Relaxed structures: InAlS3

In InAlS3, every S atom was replaced by O or Te. Each began in the structure of InAlS3, and the atoms and the lattice relaxed within its symmetry.

InAlS3 (Pm-3m), unstable to distortion according to a learned potential, relaxed in PBEsol (VASP):
{"group": "Pm-3m", "cell": {"a": 4.618}, "sites": [["Al", "1a", 0, 0, 0], ["In", "1b", 0.5, 0.5, 0.5], ["S", "3d", 0, 0, 0.5]]}

InAlS3 (Pm-3m), unstable to distortion according to a learned potential, relaxed in MS-PBEl (VASP):
{"group": "Pm-3m", "cell": {"a": 4.671}, "sites": [["Al", "1a", 0, 0, 0], ["In", "1b", 0.5, 0.5, 0.5], ["S", "3d", 0, 0, 0.5]]}

InAlS3 (Pm-3m), unstable to distortion according to a learned potential, relaxed in LAK (VASP):
{"group": "Pm-3m", "cell": {"a": 4.699}, "sites": [["Al", "1a", 0, 0, 0], ["In", "1b", 0.5, 0.5, 0.5], ["S", "3d", 0, 0, 0.5]]}

InAlO3 (Pm-3m), unstable to distortion according to a learned potential, relaxed in r2SCAN (VASP):
{"group": "Pm-3m", "cell": {"a": 3.667}, "sites": [["Al", "1a", 0, 0, 0], ["In", "1b", 0.5, 0.5, 0.5], ["O", "3d", 0, 0, 0.5]]}

InAlO3 (Pm-3m), unstable to distortion according to a learned potential, relaxed in MS-PBEl (VASP):
{"group": "Pm-3m", "cell": {"a": 3.693}, "sites": [["Al", "1a", 0, 0, 0], ["In", "1b", 0.5, 0.5, 0.5], ["O", "3d", 0, 0, 0.5]]}

InAlO3 (Pm-3m), unstable to distortion according to a learned potential, relaxed in LAK (VASP):
{"group": "Pm-3m", "cell": {"a": 3.688}, "sites": [["Al", "1a", 0, 0, 0], ["In", "1b", 0.5, 0.5, 0.5], ["O", "3d", 0, 0, 0.5]]}

InAlTe3 (Pm-3m), unstable to distortion according to a learned potential, relaxed in r2SCAN (VASP):
{"group": "Pm-3m", "cell": {"a": 5.39}, "sites": [["Al", "1a", 0, 0, 0], ["In", "1b", 0.5, 0.5, 0.5], ["Te", "3d", 0, 0, 0.5]]}

InAlTe3 (Pm-3m), unstable to distortion according to a learned potential, relaxed in PBEsol (VASP):
{"group": "Pm-3m", "cell": {"a": 5.316}, "sites": [["Al", "1a", 0, 0, 0], ["In", "1b", 0.5, 0.5, 0.5], ["Te", "3d", 0, 0, 0.5]]}

InAlTe3 (Pm-3m), unstable to distortion according to a learned potential, relaxed in MS-PBEl (VASP):
{"group": "Pm-3m", "cell": {"a": 5.368}, "sites": [["Al", "1a", 0, 0, 0], ["In", "1b", 0.5, 0.5, 0.5], ["Te", "3d", 0, 0, 0.5]]}

InAlTe3 (Pm-3m), unstable to distortion according to a learned potential, relaxed in LAK (VASP):
{"group": "Pm-3m", "cell": {"a": 5.497}, "sites": [["Al", "1a", 0, 0, 0], ["In", "1b", 0.5, 0.5, 0.5], ["Te", "3d", 0, 0, 0.5]]}
